TaNbS2Se2 (Cm)

The starting structure is that of NbSe2 (R3m), with half of the Se replaced by S and half of the Nb replaced by Ta in one ordered arrangement.

How was it computed?
Structure relaxed by PBE+D3(BJ) in the program VASP.

Computing times, on virtual CPUs of a shared server
Method | k-points | One run
PBE+D3(BJ) (VASP) | 10×6×10 | 3.2 min on 2 CPUs
One run is the wall time to compute the 6-atom cell from scratch, at fixed geometry with those k-points, plus any analysis of its bands, orbitals and charges, which differs between methods.

The density of states is a broadened average over interpolated bands, and can be 20% or more from the value at the Fermi level itself. The formation energy's elemental references include the S8 molecule.

Where are the atoms?
The crystal is monoclinic (Cm). Its primitive cell in POSCAR format:
TaNbS2Se2
1.0
0 3.3626 0
-0.8929 0 5.7824
6.1548 -1.6813 -0.0837
S Se Nb Ta
2 2 1 1
Direct
0.6313 0.2133 0.2625
0.3711 0.1227 0.7421
0.1375 0.7133 0.2749
0.8643 0.6176 0.7287
0.0016 0.3189 0.0031
0.5013 0.8499 0.0026

What does the calculation predict?
Formation energy (eV/atom): PBE+D3(BJ) gives −0.999
Volume per atom (Å³): PBE+D3(BJ) gives 19.90
Density of states at E_F (states/eV per atom): PBE+D3(BJ) gives 0.68

It has no band gap in PBE+D3(BJ), and the states at the Fermi level are mainly Nb d and Ta d.